Relaxed structures: Rb2LiVO4

One point defect at a time was put into Rb2LiVO4: O vacancy (site 3 of 3); Rb vacancy (7-fold site); Rb interstitial. The perfect cell has 32 atoms. Its lattice was held, and the atoms relaxed.

Rb2LiVO4 (Cmc21), relaxed in r2SCAN:
{"group": "Cmc2_1", "cell": {"a": 5.858, "b": 11.705, "c": 7.868}, "sites": [["Li", "4a", 0, 0.201, 0.9218], ["O", "4a", 0, 0.1641, 0.1709], ["O", "4a", 0, 0.3652, 0.0029], ["O", "8b", 0.2385, 0.3539, 0.3105], ["Rb", "4a", 0, 0.0617, 0.5033], ["Rb", "4a", 0, 0.3955, 0.6431], ["V", "4a", 0, 0.3092, 0.2039]]}

Rb2LiVO4 (Cmc21), relaxed in PBEsol:
{"group": "Cmc2_1", "cell": {"a": 5.838, "b": 11.664, "c": 7.821}, "sites": [["Li", "4a", 0, 0.2008, 0.9223], ["O", "4a", 0, 0.1641, 0.1722], ["O", "4a", 0, 0.3658, 0.0011], ["O", "8b", 0.239, 0.3555, 0.3106], ["Rb", "4a", 0, 0.0624, 0.5044], ["Rb", "4a", 0, 0.3958, 0.6418], ["V", "4a", 0, 0.31, 0.2038]]}

A neutral O vacancy (site 3 of 3) in Rb2LiVO4 (Cmc21), 32-atom cell, relaxed in r2SCAN:
31
Lattice="-2.929 5.8527 0 5.858 0 -7.8675 -5.858 0 -7.8675" pbc="T T T"
O -1.486 1.958 -13.345
Li 0.106 2.336 -12.423
Rb -2.913 5.076 -11.756
O 0.215 4.286 -11.71
Rb -2.916 1.216 -10.685
Rb 2.949 1.161 -10.699
O -0.014 1.825 -10.458
V -0.105 3.518 -10.223
V -5.894 3.607 -10.182
O -4.518 4.106 -9.297
O -1.326 4.211 -9.233
Li -2.918 3.513 -8.467
Li 2.832 3.458 -8.549
Rb -0.009 0.708 -7.851
O -2.895 1.566 -7.858
Rb -5.846 0.8 -7.808
O 2.946 1.592 -7.846
Rb -5.919 4.617 -6.708
Rb -0.104 4.691 -6.656
O 2.755 3.986 -6.623
O -3.005 3.899 -6.506
V -2.919 2.201 -6.27
V 2.91 2.302 -6.291
O -4.283 1.574 -5.439
O 1.585 1.681 -5.398
O -1.489 1.751 -5.448
Li 0.041 2.363 -4.551
Rb -2.863 5.172 -3.999
O 0.035 4.28 -3.888
O -0.016 1.914 -2.594
O -1.485 4.114 -1.539

A neutral O vacancy (site 3 of 3) in Rb2LiVO4 (Cmc21), 32-atom cell, relaxed in PBEsol:
31
Lattice="-2.9192 5.832 0 5.8384 0 -7.8205 -5.8384 0 -7.8205" pbc="T T T"
O -1.465 1.961 -13.286
Li 0.117 2.321 -12.353
Rb -2.915 5.048 -11.676
O 0.226 4.271 -11.642
Rb -2.908 1.212 -10.632
Rb 2.953 1.155 -10.638
O -0.029 1.817 -10.39
V -0.109 3.507 -10.164
V -5.874 3.599 -10.118
O -4.5 4.111 -9.236
O -1.312 4.217 -9.174
Li 2.787 3.458 -8.51
Li -2.906 3.506 -8.409
Rb -0.008 0.724 -7.79
Rb -5.836 0.805 -7.753
O -2.881 1.557 -7.825
O 2.925 1.587 -7.816
Rb -5.906 4.601 -6.68
O 2.724 3.982 -6.58
Rb -0.103 4.683 -6.62
O -2.997 3.883 -6.453
V 2.899 2.296 -6.26
V -2.906 2.181 -6.232
O -4.263 1.536 -5.402
O -1.473 1.727 -5.418
O 1.59 1.653 -5.356
Li 0.05 2.349 -4.519
Rb -2.845 5.141 -3.963
O 0.036 4.271 -3.874
O -0.01 1.904 -2.569
O -1.486 4.105 -1.527

A neutral Rb vacancy (7-fold site) in Rb2LiVO4 (Cmc21), 32-atom cell, spin-polarized, relaxed in r2SCAN:
31
Lattice="-2.929 5.8527 0 5.858 0 -7.8675 -5.858 0 -7.8675" pbc="T T T"
O -1.565 1.715 -13.237
Li -0.033 2.57 -12.542
Rb -2.828 5.229 -11.891
O -0.018 4.343 -11.693
Rb -2.92 1.168 -10.647
Rb 2.917 1.259 -10.64
O -0.035 1.928 -10.466
V -5.841 3.608 -10.227
V -0.013 3.607 -10.157
O -4.435 4.179 -9.426
O -1.406 4.132 -9.297
O 1.406 4.087 -9.319
Li -2.964 3.499 -8.453
Li 2.977 3.506 -8.447
Rb -0.201 0.601 -7.834
Rb -5.711 0.682 -7.779
O -2.966 1.614 -7.833
O 3.006 1.563 -7.845
Rb -0.01 4.665 -6.741
O -2.821 3.922 -6.511
O 2.797 3.882 -6.497
V 2.908 2.196 -6.262
V -2.91 2.235 -6.247
O 1.52 1.569 -5.46
O -1.505 1.71 -5.41
O -4.306 1.801 -5.352
Li 0.048 2.318 -4.565
O 0.046 4.228 -3.953
Rb -3.037 5.133 -3.985
O 0.032 1.911 -2.584
O -1.421 4.151 -1.603

A neutral Rb interstitial in Rb2LiVO4 (Cmc21), 32-atom cell, spin-polarized, relaxed in r2SCAN:
33
Lattice="-2.929 5.8527 0 5.858 0 -7.8675 -5.858 0 -7.8675" pbc="T T T"
O -2.664 3.943 -14.398
O -1.462 1.604 -13.293
Li 0.115 2.187 -12.453
O 0.139 4.026 -11.808
Rb -2.885 4.994 -11.778
Rb -2.755 1.297 -10.682
O 0.233 1.618 -10.554
V -0.031 3.326 -10.166
Rb 3.071 0.409 -10.14
V -5.979 3.788 -10.143
O -1.491 4.014 -9.46
O -4.548 4.231 -9.333
O 1.308 3.922 -9.138
Li -2.994 3.546 -8.564
Li 2.915 3.507 -8.387
Rb 0.019 0.694 -7.977
O -2.875 1.615 -7.977
Rb -5.745 0.724 -7.859
O 2.847 1.532 -7.715
Rb 0.075 4.553 -6.776
O -2.971 3.951 -6.561
Rb -5.817 4.67 -6.632
V -2.855 2.242 -6.404
V 3.03 2.278 -6.187
O -4.19 1.595 -5.557
O -1.373 1.857 -5.61
O 1.636 2.088 -5.204
Li -0.02 2.688 -4.545
Rb 0.226 0.013 -4.413
O -0.167 4.469 -3.867
Rb -3.065 3.099 -3.468
O -0.241 2.094 -2.588
O -1.485 4.344 -1.416

A neutral Rb interstitial in Rb2LiVO4 (Cmc21), 32-atom cell, spin-polarized, relaxed in PBEsol:
33
Lattice="-2.9192 5.832 0 5.8384 0 -7.8205 -5.8384 0 -7.8205" pbc="T T T"
O -2.668 3.933 -14.305
O -1.413 1.585 -13.23
Li 0.176 2.128 -12.434
O 0.269 3.995 -11.738
Rb -3.02 4.949 -11.738
Rb -2.772 1.283 -10.61
O 0.191 1.594 -10.47
V 0.028 3.291 -10.171
Rb 2.866 0.409 -10.054
V -5.964 3.817 -10.054
O -1.483 3.844 -9.543
O -4.514 4.281 -9.265
O 1.28 3.88 -9.122
Li -2.994 3.522 -8.519
Li 2.919 3.495 -8.325
Rb -0.069 0.713 -7.866
O -2.879 1.612 -7.943
Rb -5.691 0.76 -7.818
O 2.788 1.507 -7.672
Rb 0.07 4.526 -6.7
Rb -5.824 4.678 -6.621
O -2.957 3.973 -6.533
V -2.822 2.249 -6.36
V 3.026 2.256 -6.137
O -1.295 1.907 -5.608
O -4.103 1.525 -5.453
O 1.663 2.072 -5.107
Li 0.015 2.696 -4.477
Rb 0.174 0.046 -4.351
O -0.167 4.48 -3.852
Rb -2.904 3.088 -3.476
O -0.278 2.108 -2.546
O -1.513 4.393 -1.395
